Monoclinic InAlGaAs2P from first principles

This crystal was derived from InAl2As2Sb (P3m1; itself made from AlAs by substitution) by replacing Sb by P, then replacing 50% of the Al by Ga in an ordered pattern.

Structure relaxed by HSE06 in our DFT code. Relaxed separately: r2SCAN (our DFT code) and the machine-learned potential PET-OMAD-S.

Computing times, on virtual CPUs of a shared AMD EPYC server
Method | k-points | One run
HSE06 (our DFT code) | 6×6×6 | 69 s on 12 CPUs
HSE06 (VASP) | 4×4×4 | not given
r2SCAN (our DFT code) | 6×6×6 | 2.3 min on 2 CPUs
LAK (VASP) | 6×6×6 | not given
TASK (VASP) | 6×6×6 | not given
DD-r2SCANH+SOC (our DFT code) | 3×3×3 | 2.8 min on 8 CPUs
PET-OMAD-S | n/a | under 1 s on 1 CPU
One run is the wall time to compute the 12-atom cell from scratch, at fixed geometry with those k-points, plus any analysis of its bands, orbitals and charges, which differs between methods. One run of DD-r2SCANH+SOC (our DFT code) leaves out the run for its permittivity. Semilocal runs correct the energies, forces and stresses of HSE06 (VASP) for a coarse k-mesh, and a single run's time leaves them out.

The formation energy's elemental references include orthorhombic P.

Property | Method and value
Band gap (eV) | HSE06 gives 1.22, r2SCAN gives 0.90
Formation energy (eV/atom) | HSE06 gives −0.451, r2SCAN gives −0.464, PET-OMAD-S gives −0.299
Volume per atom (Å³) | HSE06 gives 23.83, r2SCAN gives 23.78, PET-OMAD-S gives 23.67
Bulk modulus (GPa) | PET-OMAD-S gives 65

In HSE06 the gap is direct in this ordered cell; the valence edge is mainly As p; the conduction edge is mainly Ga s and P s. Local-orbital PBEsol in the program CP2K disagrees on the band gap, giving 0.23 eV. LDA in the program GPAW disagrees on the band gap, giving 0.31 eV. The tight-binding model GFN1-xTB has no result, as it failed a test of convergence.

At 0 K, PBEsol in our DFT code finds no imaginary vibration at the zone centre.

The crystal is monoclinic (Cm). Its primitive cell in extended XYZ format, in Å:
12
Lattice="-2.0324 3.5202 0 -6.0895 -3.5158 0.0035 4.0566 -0.0047 10.0051" pbc="T T T"
Ga -4.064 -2.347 6.606
Ga -2.032 -1.173 3.351
Al -2.033 1.173 6.61
Al -0.003 2.345 3.336
As 2.027 1.17 9.051
As -2.035 1.172 9.05
As -0.008 2.342 5.799
As -2.029 -1.171 5.816
In 0 0 0.08
In -4.061 0.002 0.08
P 0.003 0.002 2.635
P -4.065 0 2.632